Computed properties of FeNi4In5 (P4/mmm)

FeNi4In5 was built from FeCo4Ga5 (P4/mmm) by replacing Ga by In, then replacing Co by Ni.

VASP relaxed the cell in PBEsol, with PBE PAW potentials (Fe, Ni, In_d), a 500 eV cutoff, Gaussian smearing of 0.1 eV. That geometry also served for r2SCAN (VASP). A copy was also relaxed with the machine-learned potential SevenNet-l3i5.

Computing times, on virtual CPUs of a shared Intel Xeon server
Method | k-points | One run
PBEsol (VASP) | 11×11×2 | not given
r2SCAN (VASP) | 11×11×2 | not given
SevenNet-l3i5 | n/a | under 1 s on 1 CPU
PBEsol+DMFT (w2dynamics) | 12×12×2 | 15 min on 8 CPUs
One run is the wall time to compute the 10-atom cell from scratch, at fixed geometry with those k-points, plus any analysis of its bands, orbitals and charges, which differs between methods. DMFT's k-points and times are for primitive cells, which can have fewer atoms, and one run covers its bands and all the iterations of its loop.

The density of states is a broadened average over interpolated bands, and can be 20% or more from the value at the Fermi level itself. The spins were started parallel, and another order may lie lower.

Property | PBEsol | SevenNet-l3i5 | r2SCAN
Formation energy (eV/atom) | −0.055 | −0.024 | n/a
Spin moment per atom (μB) | 0.21 | n/a | 0.24
Volume per atom (Å³) | 15.03 | 15.66 | n/a
Bulk modulus (GPa) | n/a | 122 | n/a
Density of states at E_F (states/eV per atom) | 0.67 | n/a | 0.48

It has no band gap in PBEsol, and the states at the Fermi level are mainly Fe d and Ni d. Dynamical mean-field theory (PBEsol+DMFT in w2dynamics; U = 6.6 eV and J = 0.82 eV on Fe d; U = 8.5 eV and J = 0.93 eV on Ni d) describes the paramagnet at 600 K. Such results depend on U and J. The paramagnet is a metal whose quasiparticles are damped, so its mass enhancement is rough. It has a mass enhancement of 2.7 and unscreened d moments of up to 1.7 μB.

At 0 K, SevenNet-l3i5 finds a vibration that is very soft or unstable.

The crystal is tetragonal, P4/mmm (No. 123), with a = 3.092 Å, c = 15.721 Å. Its sites are Fe 1a (0, 0, 0); Ni 2g (0, 0, 0.2029), 2g (0, 0, 0.4007); In 1d (1/2, 1/2, 1/2), 2h (1/2, 1/2, 0.1040), 2h (1/2, 1/2, 0.3021).